Crystal record: CuCoMnGe2 (Pmma)

The starting structure is that of CuCo2Ge2 (Pmma), with the Co on one of its sites replaced by Mn.

VASP relaxed the atoms and the lattice in PBE, with PBE PAW potentials (Mn_pv, Co, Cu, Ge_d), a 520 eV cutoff, Gaussian smearing of 0.1 eV and 7×5×2 k-points along the computed cell's own vectors. The spins are collinear and spin–orbit coupling is left out, so no moment has an orbital part. An atom's moment is the part within a sphere round it, so the atoms' moments needn't add up to the cell's. In a test, such moments on V to Ni lay typically 0.2 to 0.4 μB from measured ordered moments. In a test, a search of spin orders like the one below ended with antiparallel spins for three in four known antiferromagnets, and with parallel ones for seven in eight ferromagnets.

Computing times, on virtual CPUs of a shared server
Method | k-points | Work | Runs | Total CPU time
PBE (VASP) | 7×5×2 | 1 cell of 20 atoms, relaxed | 11 | 10 h
A total includes any relaxation, mostly from another method's geometry, and further runs for band edges, spin states, other properties or references, whose cells and meshes can differ.

The PBE formation energy is against the pure elements, each relaxed by the same method, and has no fitted corrections. In a test on known compounds, such values lay typically 0.05 eV per atom from measured enthalpies, and over 0.18 in one case of ten. It doesn't show whether the crystal is stable against other compounds.

The crystal is orthorhombic (Pmma). Its 20-atom cell in POSCAR format:
CuCoMnGe2
1.0
0 -3.9691 0
-5.0369 0 0
0 0 -13.5401
Mn Co Cu Ge
4 4 4 8
Direct
0.5 0.25 0.9211
0.5 0.75 0.5789
0.5 0.25 0.4211
0.5 0.75 0.0789
0.5 0 0.75
0.5 0.5 0.75
0.5 0 0.25
0.5 0.5 0.25
0 0.5 0
0 0 0
0 0.5 0.5
0 0 0.5
0 0.25 0.8051
0 0.75 0.6949
0.5 0.25 0.6009
0.5 0.75 0.8991
0 0.25 0.3051
0 0.75 0.1949
0.5 0.25 0.1009
0.5 0.75 0.3991

Spin moments in μB, in the same order of atoms:
PBE: 2.44 −2.44 −2.44 2.44 0.00 0.00 0.00 0.00 −0.02 −0.02 0.02 0.02 −0.04 0.04 0.08 −0.08 0.04 −0.04 −0.08 0.08

Net spin moment of the 20-atom cell: PBE gives 0.00 μB
Formation energy: PBE gives −0.136 eV/atom
Volume: PBE gives 13.53 Å³ per atom

In PBE the state given has antiparallel spins that cancel, and no gap or one of under 0.1 eV. Its spins started with sizes of 4 μB on Mn. The cell was doubled to hold this order. The crystal was first relaxed from a start with parallel spins, and two other patterns of signs were then tried at that geometry. The lower lay 49 meV per atom of Mn below the first state, so it was relaxed in its turn and is the one given. The first had parallel spins, with a net moment of 8.86 μB for this cell. An order that wasn't tried may lie lower. The relaxation kept the symmetry of the atoms and their starting spins. Any distortions of under 0.02 Å were then averaged out.